Computed properties of AgCu2Al (I4/mmm)

This crystal was modelled from NiCu2Al (I4/mmm) by replacing Ni by Ag.

How was it computed?
We optimised the atoms and lattice with plane-wave r2SCAN in our DFT code, keeping the symmetry. For comparison we relaxed it with the hybrid HSE06 (our DFT code).

Computing times, on virtual CPUs of a shared AMD EPYC server
Method | k-points | One run
r2SCAN (our DFT code) | 11×11×11 | 41 s on 1 CPU
r2SCAN+rVV10 (our DFT code) | 11×11×11 | 64 s on 1 CPU
SCAN+rVV10 (VASP) | 11×11×11 | not given
HSE06 (our DFT code) | 9×9×9 | 42 s on 4 CPUs
One run is the wall time to compute the 4-atom cell from scratch, at fixed geometry with those k-points, plus any analysis of its bands, orbitals and charges, which differs between methods.

The plasma energy is the unscreened one, from the bands' slopes on the Fermi surface, which was sampled on a fine grid of its own, and not on the k-mesh. It is not the plasmon's energy, which is shifted by transitions between bands. Among metals that have been measured, Drude fits to optical data mostly come within 10% of such values for simple and noble metals. They are up to about 40% lower for transition metals and their compounds, and lower still for strongly correlated ones. The mean over directions is a root mean square. The resistivity is only the part that phonons cause in a perfect, ordered crystal, by the Boltzmann equation with harmonic phonons and no thermal expansion. In tests, half of 74 compounds measured 1.1 to 2 times r2SCAN's value, or 1.2 to 2.1 times PBEsol's, in part from their defects. A quarter measured more, carbides often several times as much, and a few about a third less than was computed. The mean over directions is the inverse of the mean conductivity, and is near a polycrystal's value. HSE06 tends to make a metal's bands too wide and its moments too large, so a GGA is often nearer to measurement.

What does the calculation predict?
Method | Formation energy (eV/atom) | Volume per atom (Å³) | Resistivity from phonons at 300 K (mean over directions), in μΩ cm | Drude plasma energy (mean over directions), in eV
r2SCAN | −0.070 | 13.60 | 5.03 | 8.92
HSE06 | −0.092 | 13.98 | n/a | n/a

It has no band gap in r2SCAN. It has none in HSE06 either.

What is known of its stability?
At 0 K, r2SCAN finds no imaginary vibration in a supercell of 256 atoms.

Where are the atoms?
The crystal is tetragonal (I4/mmm). Its primitive cell in POSCAR format:
AgCu2Al
1.0
0 -3.82 0
-3.82 0 0
1.91 -1.91 -3.7283
Al Ag Cu
1 1 2
Direct
0.5 0.5 0
0 0 0
0.75 0.75 0.5
0.25 0.25 0.5